HfVSn2O8 (Immm)

This crystal was built from SnO2 (P42/mnm) by making a 1 + 1 superlattice of Sn and V (001) planes, then replacing 50% of the V by Hf in an ordered pattern.

The geometry is from HSE06 (our DFT code, 420 eV cutoff) under symmetry constraints. Single-point runs followed with PBEsol+SOC (VASP). Values from r2SCAN (our DFT code) follow a separate relaxation.

Computing times, on virtual CPUs of a shared AMD EPYC server
Method | k-points | One run
HSE06 (our DFT code) | 5×5×5 | 1.9 min on 4 CPUs
r2SCAN (our DFT code) | 5×5×5 | 81 s on 1 CPU
PBEsol+SOC (VASP) | 5×5×5 | not given
r2SCAN+rVV10 (our DFT code) | 5×5×5 | 43 s on 1 CPU
HISS (our DFT code) | 3×3×3 | 98 s on 1 CPU
One run is the wall time to compute the 12-atom cell from scratch, at fixed geometry with those k-points, plus any analysis of its bands, orbitals and charges, which differs between methods. Semilocal runs correct the energies, forces and stresses of HISS (our DFT code) for a coarse k-mesh, and a single run's time leaves them out.

Bulk HfVSn2O8 was computed with parallel spins. At its relaxed geometry under PBEsol, the lower of two antiparallel starts ends within 15 meV per magnetic atom, so the true order is left open.

data_HfVSn2O8
_symmetry_space_group_name_H-M 'Immm'
_symmetry_Int_Tables_number 71
_cell_length_a 6.266
_cell_length_b 6.654
_cell_length_c 6.673
_cell_angle_alpha 90
_cell_angle_beta 90
_cell_angle_gamma 90
loop_
_atom_site_label
_atom_site_fract_x
_atom_site_fract_y
_atom_site_fract_z
O1 0 0 0.3046
O2 0 0.5 0.2039
O3 0.2643 0.1905 0
Hf1 0 0 0
V1 0.5 0 0
Sn1 0.2481 0 0.5

At 0 K, PBEsol in our DFT code finds no imaginary vibration at the zone centre, though the machine-learned potential SevenNet-0 finds it unstable against strain. Its HSE06 energy of mixing from VSnO4 and HfSnO4 in the Cmmm structure is +25 meV/atom.

Property | HSE06 | r2SCAN | PBEsol+SOC
Band gap (eV) | 2.80 | 0.71 | 0.00
Formation energy (eV/atom) | −2.348 | −2.487 | n/a
Spin moment per atom (μB) | 0.08 | 0.08 | 0.08
Volume per atom (Å³) | 11.59 | 11.67 | n/a

The hybrid HISS in our DFT code disagrees on the band gap, giving 4.07 eV. VdW-DF2 in the program VASP disagrees on the volume per atom, giving 12.57 Å³. PBEsol+DMFT in the program w2dynamics has no result, as its Monte Carlo chains stayed in different states.